Relaxed structures: Pd

Films of Pd with (10-10) faces were cut to different thicknesses. Each has the bulk's composition, and bare surfaces. The in-plane lattice was held at the bulk's, and all atoms relaxed.

The (10-10) surface of Pd (P63/mmc), 18.8 Å film, relaxed in PBEsol (VASP):
16
Lattice="2.7194 0 0 0 4.5594 0 0 0 30.2724" pbc="T T F"
Pd 1.36 3.42 6.681
Pd 0 1.14 7.196
Pd 0 3.42 8.974
Pd 1.36 1.14 9.602
Pd 1.36 3.42 11.272
Pd 0 1.14 11.97
Pd 0 3.42 13.603
Pd 1.36 1.14 14.324
Pd 1.36 3.42 15.948
Pd 0 1.14 16.669
Pd 0 3.42 18.302
Pd 1.36 1.14 19.001
Pd 1.36 3.42 20.671
Pd 0 1.14 21.299
Pd 0 3.42 23.077
Pd 1.36 1.14 23.591
